Relaxed structures: AcMnTeO6

The Mn and Te atoms of AcMnTeO6 were arranged in different patterns on the sites that they share. All patterns used one cell of 18 atoms with 4 of these sites, and the atoms and the lattice relaxed.

AcMnTeO6 (P312), spin-polarized, relaxed in r2SCAN (VASP):
{"group": "P312", "cell": {"a": 5.237, "c": 5.363}, "sites": [["Ac", "1d", "1/3", "2/3", 0.5], ["Mn", "1a", 0, 0, 0], ["O", "6l", 0.3463, 0.0517, 0.7957], ["Te", "1e", "2/3", "1/3", 0]]}

AcMnTeO6 (P312), spin-polarized, relaxed in PBEsol (VASP) (doubtful):
{"group": "P312", "cell": {"a": 5.182, "c": 5.332}, "sites": [["Ac", "1f", "2/3", "1/3", 0.5], ["Mn", "1a", 0, 0, 0], ["O", "6l", 0.0351, 0.3196, 0.2034], ["Te", "1c", "1/3", "2/3", 0]]}

AcMnTeO6 (P312), spin-polarized, relaxed in BEEF-vdW (VASP) (doubtful):
{"group": "P312", "cell": {"a": 5.258, "c": 5.409}, "sites": [["Ac", "1d", "1/3", "2/3", 0.5], ["Mn", "1a", 0, 0, 0], ["O", "6l", 0.3218, 0.0371, 0.7967], ["Te", "1e", "2/3", "1/3", 0]]}

AcMnTeO6 (P-31c), spin-polarized, unstable to distortion according to a learned potential, relaxed in PBEsol (VASP):
{"group": "P-31c", "cell": {"a": 5.227, "c": 10.656}, "sites": [["Ac", "2b", 0, 0, 0], ["Mn", "2c", "1/3", "2/3", 0.25], ["O", "12i", 0.0086, 0.3823, 0.6467], ["Te", "2d", "1/3", "2/3", 0.75]]}

AcMnTeO6 (P-31c), spin-polarized, unstable to distortion according to a learned potential, relaxed in BEEF-vdW (VASP):
{"group": "P-31c", "cell": {"a": 5.308, "c": 10.796}, "sites": [["Ac", "2b", 0, 0, 0], ["Mn", "2c", "1/3", "2/3", 0.25], ["O", "12i", 0.0119, 0.384, 0.6472], ["Te", "2d", "1/3", "2/3", 0.75]]}

AcMnTeO6 (P-31m), spin-polarized, not the ground state, unstable to distortion according to a learned potential, relaxed in PBEsol (VASP):
{"group": "P-31m", "cell": {"a": 5.284, "c": 10.604}, "sites": [["Ac", "2e", 0, 0, 0.2142], ["Mn", "2c", "1/3", "2/3", 0], ["O", "6k", 0, 0.3639, 0.3918], ["O", "6k", 0, 0.3884, 0.9026], ["Te", "2d", "1/3", "2/3", 0.5]]}

AcMnTeO6 (P-31m), spin-polarized, not the ground state, unstable to distortion according to a learned potential, relaxed in BEEF-vdW (VASP):
{"group": "P-31m", "cell": {"a": 5.369, "c": 10.769}, "sites": [["Ac", "2e", 0, 0, 0.2145], ["Mn", "2c", "1/3", "2/3", 0], ["O", "6k", 0, 0.3669, 0.3932], ["O", "6k", 0, 0.3867, 0.9027], ["Te", "2d", "1/3", "2/3", 0.5]]}
